Relaxed structures: TaW2

The outermost plane of W on both faces of a (10-10) film of TaW2 was replaced by Nb, Mo or Re. The film has 6 atoms in its cell. They relaxed, at the in-plane lattice that an earlier step gave it.

A (10-10) film of TaW2, about 8 Å thick ({211} on the underlying cubic axes), relaxed in PBE:
6
Lattice="4.5503 0 0 0 2.7934 0 0 0 19.5677" pbc="T T F"
W 0 1.085 6.689
Ta 2.275 2.789 7.765
W 0 1.842 9.129
W 2.275 0.951 10.439
Ta 0 0.005 11.803
W 2.275 1.709 12.878

A (10-10) film of TaW2, about 8 Å thick ({211} on the underlying cubic axes), with Nb for the outermost W, relaxed in PBE:
6
Lattice="4.5503 0 0 0 2.7934 0 0 0 19.189" pbc="T T F"
Nb 0 1.132 6.394
Ta 2.275 2.776 7.602
W 0 1.858 8.935
W 2.275 0.935 10.254
Ta 0 0.017 11.587
Nb 2.275 1.662 12.795

A (10-10) film of TaW2, about 8 Å thick ({211} on the underlying cubic axes), with Mo for the outermost W, relaxed in PBE:
6
Lattice="4.5503 0 0 0 2.7934 0 0 0 19.189" pbc="T T F"
Mo 0 1.028 6.513
Ta 2.275 0.018 7.59
W 0 1.834 8.944
W 2.275 0.959 10.245
Ta 0 2.775 11.599
Mo 2.275 1.765 12.676

A (10-10) film of TaW2, about 8 Å thick ({211} on the underlying cubic axes), with Re for the outermost W, relaxed in PBE:
6
Lattice="4.5503 0 0 0 2.7934 0 0 0 19.189" pbc="T T F"
Re 0 1.031 6.566
Ta 2.275 0.02 7.54
W 0 1.827 8.951
W 2.275 0.966 10.238
Ta 0 2.773 11.649
Re 2.275 1.762 12.623
